Relaxed structures from a DFT study of interstitial Al in InSe (R3m)

They can include metastable forms and reference structures, such as a clean host or a free molecule. Learned potentials proposed many of the starting structures, and made any amorphous part.

A periodic cell (24 In and 24 Se atoms), relaxed in r2SCAN+rVV10:
48
Lattice="-8.0384 2.3205 -8.4174 -2.0096 -8.1217 -8.4174 -10.048 1.1602 8.4174" pbc="T T T"
In -10.048 -5.801 -14.072
Se -10.045 -3.481 -12.795
Se -10.049 -5.801 -9.717
Se -6.03 -5.801 -9.718
Se -12.059 -2.321 -9.717
Se -8.04 -2.321 -9.718
In -16.078 -4.641 -8.443
In -12.06 -4.641 -8.442
In -8.04 -4.641 -8.442
In -10.049 -1.161 -8.443
In -16.076 -4.64 -5.654
In -12.057 -4.641 -5.654
In -8.038 -4.64 -5.654
In -4.019 -4.641 -5.654
In -14.067 -1.16 -5.654
In -10.048 -1.16 -5.654
In -6.029 -1.16 -5.654
Se -14.065 -5.801 -4.378
Se -10.045 -5.801 -4.378
Se -6.026 -5.801 -4.378
Se -16.074 -2.32 -4.378
Se -12.055 -2.321 -4.378
Se -8.036 -2.32 -4.378
Se -4.016 -2.321 -4.378
Se -14.064 1.16 -4.378
Se -10.046 1.16 -4.378
Se -6.026 1.16 -4.378
Se -12.059 -4.641 -1.299
Se -8.04 -4.641 -1.3
Se -14.068 -1.16 -1.299
Se -10.049 -1.16 -1.3
Se -6.03 -1.16 -1.299
Se -2.011 -1.16 -1.3
Se -16.078 2.32 -1.299
Se -12.059 2.32 -1.3
In -14.069 -3.481 -0.025
In -10.049 -3.481 -0.025
In -6.031 -3.481 -0.025
In -16.079 0 -0.025
In -12.059 0 -0.025
In -8.04 0 -0.024
In -4.02 0 -0.025
In -10.048 -3.48 2.763
In -12.057 0.001 2.763
In -8.038 0 2.763
In -4.019 0.001 2.763
Se -10.045 -1.16 4.04
In -10.05 1.16 8.393

A periodic cell (1 Al, 24 In and 24 Se atoms, charge +3), relaxed in r2SCAN+rVV10:
49
Lattice="-8.0384 2.3205 -8.4174 -2.0096 -8.1217 -8.4174 -10.048 1.1602 8.4174" pbc="T T T"
In -10.056 -5.81 -13.985
Se -10.038 -3.473 -12.767
Se -10.048 -5.795 -9.714
Se -6.053 -5.838 -9.729
Se -8.077 -2.321 -9.728
Se -12.05 -2.195 -9.652
In -12.093 -4.794 -8.393
In -16.091 -4.649 -8.449
In -8.023 -4.633 -8.43
In -19.929 -4.547 -8.375
In -14.187 -1.237 -8.254
In -9.935 -1.227 -8.239
In -4.025 -4.843 -5.716
In -16.084 -4.641 -5.657
In -6.195 -1.069 -5.714
In -12.053 -4.589 -5.586
In -8.007 -4.623 -5.643
In -14.1 -1.183 -5.482
In -10.044 -1.165 -5.468
In -12.06 2.322 -5.461
Se -3.992 -2.314 -4.65
Se -14.063 -5.793 -4.369
Se -10.03 -5.795 -4.407
Se -6.024 -5.762 -4.294
Se -16.133 -2.356 -4.323
Se -12.062 -2.329 -4.27
Se -7.994 -2.339 -4.294
Se -14.076 1.149 -4.267
Se -10.02 1.171 -4.271
Se -6.015 1.156 -4.345
Al -4.009 -2.312 -2.257
Se -10.033 -1.181 -1.35
Se -12.056 -4.658 -1.338
Se -8.032 -4.64 -1.298
Se -14.083 -1.174 -1.298
Se -16.093 2.327 -1.344
Se -12.075 2.343 -1.348
Se -5.908 -1.219 -1.22
Se -2.108 -1.213 -1.21
In -14.076 -3.51 -0.077
In -16.098 0.007 -0.076
In -12.062 -0.003 -0.104
In -10.056 -3.483 -0.033
In -8.186 0.053 0.022
In -4.016 0.133 0.187
In -11.867 0.11 2.675
In -10.049 -3.484 2.757
In -7.987 -0.024 2.827
Se -10.031 -1.164 4.045

A periodic cell (1 Al, 24 In and 24 Se atoms, charge +1), relaxed in r2SCAN+rVV10:
49
Lattice="-8.0384 2.3205 -8.4174 -2.0096 -8.1217 -8.4174 -10.048 1.1602 8.4174" pbc="T T T"
In -10.058 -5.81 -14.072
Se -10.074 -3.473 -12.813
Se -10.065 -5.835 -9.752
Se -6.044 -5.843 -9.786
Se -8.084 -2.306 -9.77
Se -12.157 -2.297 -9.654
In -8.042 -4.647 -8.54
In -10.061 -1.076 -8.498
In -16.072 -4.685 -8.419
In -12.052 -4.684 -8.431
In -14.033 -1.197 -8.09
In -8.066 -4.657 -5.765
In -3.979 -4.652 -5.767
In -6.039 -1.114 -5.758
In -10.095 -1.099 -5.705
In -16.071 -4.657 -5.623
In -12.035 -4.617 -5.637
In -14.061 -1.162 -5.336
Se -8.021 -2.336 -4.455
Se -4.04 -2.32 -4.462
Se -14.036 -5.813 -4.383
Se -10.009 -5.797 -4.398
Se -6.016 -5.703 -4.407
Se -6.039 1.132 -4.378
Se -10.047 1.161 -4.36
Se -16.148 -2.371 -4.284
Se -11.966 -2.339 -4.289
Se -14.05 1.232 -4.283
Al -6.058 -3.476 -2.94
Se -14.074 -1.166 -1.358
Se -1.988 -1.112 -1.391
Se -12.017 -4.659 -1.324
Se -10.032 -1.183 -1.343
Se -12.057 2.308 -1.296
Se -16.069 2.352 -1.334
Se -7.934 -4.602 -1.183
Se -6.019 -1.333 -1.231
In -14.075 -3.508 -0.128
In -16.098 0.007 -0.118
In -12.051 -0.039 -0.074
In -10.058 -3.466 -0.008
In -8.054 -0.021 -0.03
In -3.994 -0.025 -0.045
In -12.002 0.021 2.718
In -10.043 -3.471 2.789
In -8.022 -0.014 2.772
In -4.001 -0.013 2.76
Se -10.04 -1.144 4.055
In -10.045 1.153 8.386

A periodic cell (1 Al, 24 In and 24 Se atoms, charge +2, atomic moments summing to 0.7 μB), relaxed in r2SCAN+rVV10:
49
Lattice="-8.0384 2.3205 -8.4174 -2.0096 -8.1217 -8.4174 -10.048 1.1602 8.4174" pbc="T T T"
In -10.224 -5.726 -14.176
Se -10.091 -3.469 -12.832
Se -10.068 -5.82 -9.82
Se -12.108 -2.299 -9.798
Se -8.091 -2.327 -9.811
Se -6.081 -5.915 -9.542
In -16.152 -4.62 -8.741
In -12.101 -4.655 -8.593
In -8.166 -4.599 -8.479
In -10.09 -1.244 -8.483
In -14.113 -1.257 -8.443
In -6.107 -1.184 -8.443
In -16.097 -4.567 -5.981
In -11.995 -4.573 -5.792
Al -6.122 -1.188 -5.772
In -4.081 -4.733 -5.733
In -8.066 -4.618 -5.693
In -10.064 -1.125 -5.699
In -14.131 -1.205 -5.646
In -12.147 2.301 -5.278
Se -6.057 1.052 -4.783
Se -14.129 -5.8 -4.664
Se -4.16 -2.215 -4.717
Se -16.17 -2.421 -4.457
Se -7.927 -2.221 -4.54
Se -10.087 -5.755 -4.411
Se -12.056 -2.322 -4.428
Se -6.077 -5.704 -4.321
Se -14.252 1.085 -4.318
Se -10.006 1.127 -4.315
In -4.117 0.042 -2.954
Se -12.085 2.326 -1.478
Se -12.089 -4.603 -1.421
Se -8.073 -4.558 -1.44
Se -14.193 -1.192 -1.424
Se -10.024 -1.182 -1.434
Se -16.202 2.275 -1.407
Se -2.161 -1.121 -1.159
Se -5.997 -1.116 -1.097
In -12.112 -0.038 -0.306
In -12.06 -6.882 -0.126
In -10.075 -3.466 -0.106
In -14.038 -3.442 -0.096
In -8.164 0.053 -0.029
In -4.059 -0.018 0.4
In -12.056 -0.014 2.458
In -10.101 -3.48 2.69
In -8.137 0.023 2.766
Se -10.202 -1.146 3.957

A periodic cell (1 Al, 24 In and 24 Se atoms, charge +1), relaxed in r2SCAN+rVV10:
49
Lattice="-8.0384 2.3205 -8.4174 -2.0096 -8.1217 -8.4174 -10.048 1.1602 8.4174" pbc="T T T"
In -10.159 -5.709 -14.168
Se -10.098 -3.455 -12.826
Se -10.082 -5.807 -9.769
Se -8.111 -2.346 -9.776
Se -6.088 -5.955 -9.693
Se -12.109 -2.315 -9.726
In -16.145 -4.619 -8.561
In -12.098 -4.661 -8.495
In -8.103 -4.648 -8.46
In -14.115 -1.208 -8.424
In -10.089 -1.194 -8.448
In -16.118 -4.572 -5.782
In -6.108 -1.152 -5.818
In -12.049 -4.593 -5.706
In -8.064 -4.626 -5.663
In -4.055 -4.629 -5.703
In -10.067 -1.119 -5.66
In -14.11 -1.151 -5.633
In -12.09 2.343 -5.374
Se -14.121 -5.767 -4.479
Se -6.065 1.166 -4.504
Se -10.08 -5.758 -4.381
Se -16.141 -2.326 -4.405
Se -12.068 -2.3 -4.402
Se -8.035 -2.284 -4.424
Se -4.071 -2.203 -4.444
Se -6.051 -5.712 -4.322
Se -14.174 1.142 -4.32
Se -10.003 1.166 -4.327
Al -4.221 -0.021 -2.953
Se -12.093 -4.583 -1.41
Se -8.081 -4.593 -1.352
Se -14.126 -1.184 -1.392
Se -12.105 2.33 -1.364
Se -16.172 2.357 -1.379
Se -10.063 -1.15 -1.345
Se -2.164 -1.142 -1.27
Se -5.993 -1.111 -1.184
In -16.134 0.01 -0.17
In -12.134 -6.877 -0.118
In -14.109 -3.493 -0.084
In -10.1 -3.464 -0.065
In -12.12 -0.013 -0.138
In -8.121 0.041 -0.012
In -4.024 -0.008 0.292
In -12.067 0.026 2.64
In -10.105 -3.461 2.727
In -8.087 0.035 2.782
Se -10.129 -1.134 4.003

A periodic cell (1 Al, 24 In and 24 Se atoms, charge +1), relaxed in r2SCAN+rVV10:
49
Lattice="-8.0384 2.3205 -8.4174 -2.0096 -8.1217 -8.4174 -10.048 1.1602 8.4174" pbc="T T T"
In -10.25 -5.692 -14.233
Se -10.097 -3.474 -12.818
Se -10.048 -5.835 -9.829
Se -12.1 -2.28 -9.784
Se -8.084 -2.333 -9.807
Se -6.08 -5.888 -9.52
In -16.148 -4.626 -8.707
In -12.07 -4.648 -8.615
In -8.158 -4.597 -8.459
In -10.063 -1.241 -8.461
In -14.119 -1.264 -8.414
In -6.109 -1.175 -8.438
In -16.128 -4.596 -5.946
In -4.067 -4.744 -5.756
In -11.968 -4.569 -5.834
Al -6.117 -1.18 -5.752
In -8.073 -4.619 -5.677
In -10.049 -1.123 -5.687
In -14.122 -1.226 -5.629
In -12.154 2.294 -5.338
Se -6.155 1.081 -4.808
Se -14.067 -5.754 -4.701
Se -4.16 -2.264 -4.731
Se -16.184 -2.416 -4.454
Se -7.919 -2.225 -4.514
Se -10.091 -5.745 -4.384
Se -12.036 -2.337 -4.424
Se -6.072 -5.723 -4.333
Se -14.257 1.084 -4.322
Se -10.013 1.15 -4.328
In -4.129 0.046 -2.989
Se -12.086 -4.58 -1.478
Se -12.08 2.33 -1.475
Se -8.069 -4.573 -1.428
Se -14.189 -1.174 -1.422
Se -10.035 -1.18 -1.419
Se -16.191 2.284 -1.406
Se -2.121 -1.164 -1.168
Se -6.039 -1.149 -1.056
In -12.116 -0.028 -0.275
In -12.077 -6.852 -0.152
In -10.091 -3.483 -0.112
In -14.035 -3.449 -0.102
In -8.169 0.046 -0.004
In -4.034 -0.036 0.34
In -12.066 -0.003 2.49
In -10.121 -3.487 2.689
In -8.152 0.035 2.785
Se -10.206 -1.157 3.969

A periodic cell (1 Al, 64 In and 64 Se atoms, charge +2, atomic moments summing to 0.7 μB), relaxed in r2SCAN+rVV10:
129
Lattice="-16.0767 0 0 -8.0384 -13.9229 0 -8.0384 -4.641 16.8348" pbc="T T T"
In -24.06 -13.881 0.04
In -18.116 -10.438 0
In -9.977 -10.405 0.048
In -20.107 -6.985 0
In -16.093 -6.968 -0.001
In -12.073 -6.967 0.006
In -14.083 -3.488 0.003
In -10.066 -3.49 0.007
In -16.163 -13.88 0.071
In -14.174 -10.406 0.077
In -18.109 -3.582 0.069
In -6.036 -3.579 0.07
In -12.071 -13.947 0.47
In -24.123 -13.918 2.829
In -20.122 -13.926 2.775
In -22.122 -10.447 2.777
In -18.108 -10.443 2.792
In -10.046 -10.442 2.836
In -20.111 -6.973 2.793
In -16.095 -6.967 2.792
In -12.078 -6.97 2.794
In -8.058 -6.972 2.778
In -14.09 -3.487 2.792
In -10.072 -3.49 2.793
In -16.114 -13.918 2.857
In -14.108 -10.436 2.864
In -18.105 -3.511 2.857
In -6.045 -3.512 2.857
In -12.075 -13.935 3.208
Se -20.12 -11.609 4.046
Se -6.05 -8.133 4.047
Se -16.118 -11.599 4.111
Se -8.037 -11.602 4.088
Se -18.102 -8.128 4.063
Se -14.089 -8.107 4.087
Se -10.063 -8.115 4.072
Se -16.079 -4.662 4.084
Se -12.08 -4.65 4.059
Se -8.075 -4.666 4.071
Se -4.036 -4.674 4.11
Se -14.075 -1.17 4.066
Se -10.092 -1.172 4.068
Se -12.072 -11.51 4.174
Se -18.012 -1.219 4.181
Se -6.134 -1.22 4.187
Se -20.096 -13.861 7.044
Se -10.019 -3.468 7.017
Se -24.116 -13.896 7.103
Se -16.079 -13.901 7.121
Se -14.086 -10.454 7.119
Se -10.032 -10.453 7.114
Se -22.098 -10.437 7.119
Se -18.09 -10.441 7.126
Se -20.096 -6.967 7.125
Se -16.074 -6.963 7.123
Se -12.122 -6.96 7.102
Se -7.988 -6.992 7.051
Se -18.11 -3.496 7.111
Se -14.1 -3.538 7.097
Se -6.01 -3.496 7.122
Se -12.063 -13.927 7.153
In -10.033 -5.819 8.203
In -12.065 -2.298 8.19
In -12.056 -9.287 8.329
In -16.086 -2.312 8.315
In -8.031 -2.318 8.328
In -26.117 -12.76 8.405
In -22.097 -12.756 8.378
In -18.099 -12.756 8.391
In -14.073 -12.756 8.414
In -20.092 -9.28 8.399
In -16.086 -9.274 8.391
In -8.027 -9.278 8.381
In -22.104 -5.816 8.393
In -18.082 -5.813 8.387
In -20.092 -2.331 8.413
In -14.102 -5.82 8.489
In -20.065 -16.156 10.954
In -9.966 -5.814 10.967
In -24.243 -16.173 11.101
In -15.972 -16.18 11.118
In -12.066 -9.411 11.116
In -28.129 -16.237 11.204
In -26.116 -12.754 11.199
In -22.098 -12.754 11.171
In -14.061 -12.758 11.204
In -18.09 -12.75 11.188
In -24.104 -9.276 11.173
In -20.084 -9.272 11.187
In -16.055 -9.283 11.177
In -22.097 -5.808 11.188
In -18.077 -5.776 11.174
Al -14.132 -5.84 11.157
Se -14.058 -3.593 12.143
Se -12.153 -6.888 12.162
Se -10.062 -3.484 12.268
Se -20.105 -13.98 12.436
Se -15.946 -6.883 12.369
Se -8.091 -6.939 12.437
Se -24.095 -13.928 12.467
Se -16.08 -13.923 12.464
Se -12.05 -13.917 12.473
Se -22.101 -10.44 12.457
Se -18.069 -10.426 12.469
Se -14.061 -10.434 12.485
Se -10.044 -10.419 12.467
Se -20.071 -6.952 12.468
Se -18.075 -3.475 12.482
Se -6.032 -3.481 12.463
In -12.091 -4.618 13.957
Se -28.145 -16.254 15.548
Se -16.092 -16.249 15.546
Se -14.082 -12.764 15.55
Se -22.136 -5.81 15.548
Se -24.131 -16.254 15.566
Se -26.137 -12.769 15.551
Se -22.117 -12.786 15.566
Se -18.11 -12.78 15.55
Se -24.142 -9.28 15.563
Se -20.113 -9.291 15.561
Se -16.08 -9.272 15.562
Se -12.076 -9.289 15.562
Se -18.081 -5.806 15.564
Se -20.121 -16.339 15.818
Se -14.014 -5.77 15.802
Se -10.142 -5.775 15.79
In -14.065 -15.08 16.821
In -16.094 -11.607 16.822
In -20.113 -4.651 16.82

A periodic cell (1 Al, 64 In and 64 Se atoms, charge +3), relaxed in r2SCAN+rVV10:
129
Lattice="-16.0767 0 0 -8.0384 -13.9229 0 -8.0384 -4.641 16.8348" pbc="T T T"
In -23.94 -13.821 0.041
In -16.257 -13.825 0.03
In -20.104 -7.166 0.031
In -12.06 -13.783 0.176
In -17.967 -3.554 0.173
In -6.16 -3.559 0.168
In -24.128 -13.93 2.838
In -20.1 -13.911 2.757
In -16.07 -13.932 2.828
In -22.098 -10.45 2.758
In -18.104 -10.451 2.756
In -14.067 -10.434 2.772
In -10.063 -10.435 2.773
In -16.07 -6.963 2.771
In -12.066 -6.965 2.766
In -8.059 -6.963 2.772
In -20.103 -6.948 2.829
In -14.068 -3.495 2.773
In -10.06 -3.495 2.771
In -12.061 -13.894 2.944
In -18.064 -3.497 2.942
In -6.06 -3.499 2.937
Se -20.101 -11.605 4.041
Se -16.086 -11.596 4.028
Se -8.041 -11.591 4.032
Se -18.087 -8.131 4.027
Se -14.073 -8.124 4.045
Se -10.057 -8.124 4.045
Se -6.043 -8.13 4.028
Se -12.064 -4.646 4.044
Se -14.059 -1.167 4.031
Se -10.062 -1.166 4.027
Se -12.066 -11.551 4.102
Se -16.037 -4.672 4.1
Se -8.089 -4.67 4.097
Se -4.025 -4.66 4.124
Se -6.05 -1.155 4.123
Se -1.997 -1.153 4.128
Se -24.107 -13.919 7.138
Se -20.089 -13.914 7.128
Se -16.071 -13.917 7.141
Se -12.055 -13.919 7.147
Se -10.022 -10.45 7.111
Se -22.093 -10.442 7.127
Se -18.081 -10.44 7.135
Se -14.085 -10.449 7.114
Se -20.087 -6.961 7.14
Se -16.091 -6.975 7.113
Se -12.052 -6.959 7.131
Se -8.009 -6.972 7.108
Se -18.08 -3.481 7.149
Se -14.061 -3.455 7.111
Se -10.043 -3.452 7.108
Se -6.021 -3.477 7.142
In -12.052 -9.306 8.327
In -14.085 -5.785 8.325
In -10.016 -5.783 8.32
In -28.128 -16.24 8.419
In -24.107 -16.236 8.407
In -20.089 -16.23 8.395
In -16.07 -16.235 8.405
In -26.114 -12.761 8.407
In -22.095 -12.757 8.407
In -18.084 -12.758 8.41
In -14.066 -12.757 8.412
In -24.099 -9.284 8.393
In -20.09 -9.283 8.41
In -16.078 -9.283 8.406
In -22.094 -5.8 8.405
In -18.081 -5.804 8.413
In -12.048 -9.491 11.103
In -14.245 -5.688 11.102
In -9.85 -5.687 11.097
In -28.126 -16.238 11.201
In -24.124 -16.218 11.194
In -20.087 -16.232 11.177
In -16.05 -16.216 11.191
In -26.108 -12.784 11.193
In -22.093 -12.756 11.191
In -18.085 -12.754 11.194
In -14.068 -12.785 11.198
In -24.1 -9.28 11.175
In -20.088 -9.285 11.194
In -16.076 -9.282 11.188
In -22.068 -5.792 11.191
In -18.105 -5.791 11.199
Se -12.048 -6.955 12.199
Se -24.1 -13.914 12.479
Se -20.09 -13.928 12.469
Se -16.079 -13.914 12.482
Se -12.048 -13.918 12.474
Se -22.106 -10.435 12.468
Se -18.074 -10.436 12.476
Se -14.063 -10.447 12.477
Se -10.031 -10.447 12.472
Se -20.089 -6.968 12.482
Se -16.078 -6.957 12.478
Se -8.018 -6.959 12.47
Se -18.077 -3.475 12.474
Se -14.062 -3.466 12.474
Se -10.035 -3.466 12.471
Se -6.023 -3.478 12.469
Al -12.059 -6.96 14.577
Se -20.103 -16.258 15.549
Se -28.143 -16.248 15.519
Se -24.111 -16.241 15.513
Se -16.097 -16.242 15.517
Se -26.123 -12.758 15.513
Se -22.113 -12.766 15.528
Se -18.101 -12.766 15.527
Se -14.088 -12.757 15.515
Se -24.13 -9.28 15.547
Se -20.106 -9.292 15.528
Se -16.078 -9.283 15.548
Se -22.115 -5.818 15.516
Se -18.091 -5.821 15.514
Se -12.062 -9.162 15.609
Se -13.965 -5.865 15.614
Se -10.156 -5.863 15.614
In -26.141 -15.09 16.801
In -22.114 -15.066 16.823
In -18.094 -15.064 16.824
In -14.068 -15.089 16.803
In -24.105 -11.617 16.821
In -20.107 -11.608 16.817
In -16.109 -11.62 16.822
In -22.093 -8.137 16.823
In -18.116 -8.139 16.822
In -20.101 -4.638 16.802

A periodic cell (64 In and 64 Se atoms), relaxed in r2SCAN+rVV10:
128
Lattice="-16.0767 0 0 -8.0384 -13.9229 0 -8.0384 -4.641 16.8348" pbc="T T T"
In -24.114 -13.922 2.761
In -20.095 -13.921 2.761
In -16.076 -13.922 2.761
In -12.057 -13.921 2.761
In -22.105 -10.441 2.761
In -18.086 -10.441 2.761
In -14.066 -10.441 2.761
In -10.047 -10.441 2.761
In -20.095 -6.96 2.761
In -16.076 -6.96 2.761
In -12.057 -6.96 2.761
In -8.037 -6.96 2.761
In -18.085 -3.479 2.761
In -14.066 -3.48 2.761
In -10.047 -3.479 2.761
In -6.028 -3.48 2.761
Se -20.095 -11.602 4.032
Se -16.076 -11.602 4.032
Se -12.056 -11.602 4.032
Se -8.037 -11.602 4.032
Se -18.085 -8.121 4.032
Se -14.066 -8.121 4.032
Se -10.047 -8.121 4.032
Se -6.027 -8.122 4.032
Se -16.075 -4.641 4.032
Se -12.056 -4.641 4.032
Se -8.037 -4.641 4.032
Se -4.018 -4.641 4.032
Se -14.066 -1.16 4.032
Se -10.047 -1.16 4.032
Se -6.027 -1.16 4.032
Se -2.008 -1.16 4.032
Se -24.116 -13.924 7.124
Se -20.097 -13.924 7.125
Se -16.078 -13.924 7.124
Se -12.059 -13.924 7.125
Se -22.107 -10.444 7.124
Se -18.088 -10.443 7.124
Se -14.069 -10.443 7.125
Se -10.049 -10.443 7.125
Se -20.097 -6.963 7.125
Se -16.078 -6.962 7.125
Se -12.059 -6.962 7.125
Se -8.04 -6.963 7.125
Se -18.088 -3.482 7.125
Se -14.069 -3.482 7.125
Se -10.049 -3.482 7.125
Se -6.03 -3.482 7.125
In -22.106 -12.763 8.395
In -18.087 -12.763 8.395
In -14.068 -12.763 8.395
In -10.049 -12.763 8.395
In -20.097 -9.282 8.395
In -16.078 -9.282 8.395
In -12.058 -9.282 8.395
In -8.039 -9.282 8.395
In -18.087 -5.801 8.395
In -14.068 -5.801 8.395
In -10.049 -5.801 8.395
In -6.029 -5.802 8.395
In -16.078 -2.321 8.395
In -12.058 -2.321 8.395
In -8.039 -2.321 8.395
In -4.02 -2.321 8.395
In -28.133 -16.242 11.179
In -24.114 -16.242 11.179
In -20.095 -16.242 11.179
In -16.076 -16.242 11.179
In -26.124 -12.761 11.179
In -22.105 -12.761 11.179
In -18.085 -12.761 11.179
In -14.066 -12.761 11.179
In -24.114 -9.28 11.178
In -20.095 -9.28 11.178
In -16.076 -9.28 11.179
In -12.057 -9.28 11.178
In -22.105 -5.8 11.179
In -18.086 -5.8 11.178
In -14.066 -5.8 11.179
In -10.047 -5.8 11.178
Se -24.114 -13.923 12.45
Se -20.094 -13.923 12.45
Se -16.075 -13.923 12.45
Se -12.056 -13.923 12.45
Se -22.104 -10.442 12.45
Se -18.085 -10.442 12.45
Se -14.066 -10.442 12.45
Se -10.046 -10.442 12.45
Se -20.094 -6.961 12.45
Se -16.075 -6.961 12.45
Se -12.056 -6.961 12.45
Se -8.037 -6.961 12.45
Se -18.085 -3.48 12.45
Se -14.066 -3.481 12.45
Se -10.047 -3.481 12.45
Se -6.027 -3.48 12.45
Se -28.136 -16.245 15.542
Se -24.117 -16.244 15.542
Se -20.097 -16.244 15.542
Se -16.078 -16.245 15.542
Se -26.126 -12.764 15.542
Se -22.107 -12.764 15.542
Se -18.088 -12.764 15.542
Se -14.069 -12.764 15.542
Se -24.117 -9.283 15.542
Se -20.097 -9.283 15.542
Se -16.078 -9.283 15.542
Se -12.059 -9.283 15.542
Se -22.107 -5.802 15.542
Se -18.088 -5.802 15.542
Se -14.068 -5.802 15.542
Se -10.049 -5.802 15.542
In -26.126 -15.083 16.812
In -22.106 -15.083 16.812
In -18.087 -15.083 16.812
In -14.068 -15.084 16.812
In -24.116 -11.603 16.812
In -20.097 -11.602 16.812
In -16.078 -11.603 16.812
In -12.058 -11.603 16.812
In -22.106 -8.122 16.812
In -18.087 -8.122 16.812
In -14.068 -8.122 16.812
In -10.049 -8.122 16.812
In -20.097 -4.641 16.813
In -16.077 -4.641 16.812
In -12.058 -4.641 16.812
In -8.039 -4.641 16.812

A periodic cell (1 Al, 64 In and 64 Se atoms, charge +1), relaxed in r2SCAN+rVV10:
129
Lattice="-16.0767 0 0 -8.0384 -13.9229 0 -8.0384 -4.641 16.8348" pbc="T T T"
In -24.045 -13.873 0.05
In -16.158 -13.873 0.07
In -14.156 -10.385 0.084
In -9.966 -10.382 0.066
In -18.086 -3.567 0.073
In -6.033 -3.567 0.071
In -12.053 -13.926 0.38
In -20.107 -13.917 2.743
In -22.111 -10.434 2.736
In -18.091 -10.435 2.747
In -20.098 -6.957 2.747
In -8.047 -6.953 2.745
In -24.092 -13.9 2.825
In -16.116 -13.896 2.843
In -10.022 -10.412 2.839
In -16.082 -6.956 2.764
In -12.069 -6.959 2.763
In -18.097 -3.511 2.846
In -14.079 -3.475 2.759
In -10.055 -3.474 2.757
In -6.034 -3.512 2.843
In -14.11 -10.42 2.856
In -12.068 -13.922 3.115
Se -20.105 -11.594 4.005
Se -18.096 -8.12 4.022
Se -6.035 -8.117 4.005
Se -12.065 -4.633 4.018
Se -10.091 -1.167 4.05
Se -16.123 -11.58 4.102
Se -8.009 -11.579 4.08
Se -12.06 -11.512 4.137
Se -14.077 -8.083 4.068
Se -10.051 -8.076 4.057
Se -16.058 -4.653 4.06
Se -8.074 -4.655 4.052
Se -4.029 -4.678 4.096
Se -18.013 -1.196 4.137
Se -14.044 -1.168 4.051
Se -6.116 -1.201 4.144
Se -20.088 -13.862 7.035
Se -7.989 -6.974 7.045
Se -18.115 -3.497 7.048
Se -10.015 -3.46 7.01
Se -24.099 -13.869 7.05
Se -16.08 -13.876 7.067
Se -12.048 -13.914 7.12
Se -14.095 -10.45 7.057
Se -22.083 -10.424 7.103
Se -18.087 -10.429 7.108
Se -10.002 -10.442 7.056
Se -20.085 -6.963 7.106
Se -16.067 -6.953 7.09
Se -12.11 -6.947 7.086
Se -14.088 -3.528 7.084
Se -5.991 -3.503 7.066
In -10.033 -5.806 8.216
In -16.104 -2.29 8.246
In -12.058 -2.295 8.201
In -12.05 -9.306 8.26
In -7.999 -2.296 8.267
In -22.09 -12.747 8.355
In -18.089 -12.749 8.368
In -14.071 -12.745 8.365
In -10.024 -12.742 8.363
In -20.083 -9.27 8.386
In -16.071 -9.265 8.354
In -8.021 -9.268 8.359
In -18.069 -5.798 8.352
In -6.017 -5.805 8.37
In -4.008 -2.329 8.364
In -14.097 -5.815 8.476
In -24.247 -16.17 11.009
In -20.063 -16.173 10.958
In -15.947 -16.167 11.033
In -12.067 -9.409 11.026
In -9.982 -5.804 10.975
In -28.127 -16.234 11.148
In -22.093 -12.754 11.141
In -14.059 -12.752 11.149
In -24.106 -9.268 11.144
In -16.035 -9.281 11.137
In -18.065 -5.76 11.134
Al -14.114 -5.827 11.141
In -18.077 -12.754 11.157
In -26.103 -12.743 11.15
In -20.076 -9.268 11.164
In -22.094 -5.793 11.159
Se -12.156 -6.952 12.107
Se -14.12 -3.555 12.079
Se -9.98 -3.435 12.208
Se -15.945 -6.883 12.326
Se -20.097 -13.966 12.407
Se -24.097 -13.936 12.409
Se -16.062 -13.921 12.416
Se -12.042 -13.909 12.411
Se -22.099 -10.435 12.423
Se -18.052 -10.422 12.429
Se -14.043 -10.439 12.434
Se -10.054 -10.412 12.413
Se -20.061 -6.938 12.428
Se -8.075 -6.934 12.411
Se -18.074 -3.454 12.427
Se -6.023 -3.464 12.418
In -12.074 -4.599 13.902
Se -28.135 -16.237 15.519
Se -16.098 -16.244 15.537
Se -26.12 -12.753 15.526
Se -22.109 -12.774 15.546
Se -18.097 -12.77 15.533
Se -14.071 -12.751 15.521
Se -24.133 -9.272 15.542
Se -20.103 -9.278 15.542
Se -16.068 -9.262 15.538
Se -22.125 -5.792 15.532
Se -18.072 -5.789 15.538
Se -24.097 -16.247 15.552
Se -12.059 -9.256 15.552
Se -20.103 -16.256 15.831
Se -14.048 -5.784 15.814
Se -10.075 -5.792 15.799
In -26.13 -15.074 16.795
In -14.066 -15.073 16.786
In -24.115 -11.596 16.813
In -20.101 -11.6 16.815
In -16.084 -11.594 16.793
In -12.057 -11.601 16.796
In -22.116 -8.114 16.811
In -18.09 -8.113 16.81
In -20.101 -4.635 16.791

A periodic cell (1 Al, 24 In and 24 Se atoms, charge +3), relaxed in r2SCAN+rVV10:
49
Lattice="-8.0384 2.3205 -8.4174 -2.0096 -8.1217 -8.4174 -10.048 1.1602 8.4174" pbc="T T T"
In -9.99 -5.755 -14.072
Se -9.979 -3.485 -12.726
Se -11.959 -2.382 -9.859
Se -6.044 -5.776 -9.694
Se -8.046 -2.328 -9.679
Se -10.055 -5.795 -9.632
In -10.087 -1.158 -8.455
In -16.079 -4.653 -8.433
In -12.076 -4.607 -8.44
In -8.04 -4.632 -8.374
In -4.036 -4.861 -8.293
In -6.244 -1.049 -8.284
In -13.998 -1.144 -6.26
In -11.922 2.355 -5.659
In -16.033 -4.762 -5.638
In -12.124 -4.739 -5.632
In -8.054 -4.641 -5.599
In -9.973 -1.047 -5.645
In -4.025 -4.683 -5.511
In -6.089 -1.126 -5.503
Se -15.898 -2.219 -4.56
Se -12.203 -2.22 -4.473
Se -14.046 0.983 -4.5
Se -10.078 -5.821 -4.352
Se -14.073 -5.811 -4.251
Se -6.07 -5.845 -4.296
Se -8.112 -2.328 -4.291
Se -4.057 -2.33 -4.326
Se -9.982 1.21 -4.32
Se -6.01 1.235 -4.303
Al -14.086 -1.157 -3.299
Se -8.176 -4.713 -1.39
Se -6.04 -1.034 -1.431
Se -12.073 -4.61 -1.288
Se -2.012 -1.151 -1.274
Se -10.061 -1.149 -1.29
Se -16.07 2.303 -1.288
Se -12.064 2.317 -1.29
Se -14.085 -1.155 -0.93
In -6.043 -3.483 -0.589
In -4.041 -0.004 -0.051
In -12.046 -6.944 -0.031
In -10.062 -3.463 -0.015
In -8.03 -0.016 -0.021
In -11.882 0.111 0.108
In -10.122 -3.374 2.781
In -8.156 -0.009 2.781
In -12.079 -0.007 2.891
Se -10.059 -1.155 4.167
